Relaxed structures: SrSe

In SrSe, every Se atom was replaced by O, S or Te. Each began in the structure of SrSe, and the atoms and the lattice relaxed within its symmetry.

SrO (Fm-3m), relaxed in PBE (Quantum ESPRESSO):
{"group": "Fm-3m", "cell": {"a": 5.187}, "sites": [["O", "4b", 0, 0, 0.5], ["Sr", "4a", 0, 0, 0]]}

SrS (Fm-3m), held on the lattice of SrSe, relaxed in PBEsol (GPAW):
{"group": "Fm-3m", "cell": {"a": 6.208}, "sites": [["S", "4b", 0, 0, 0.5], ["Sr", "4a", 0, 0, 0]]}
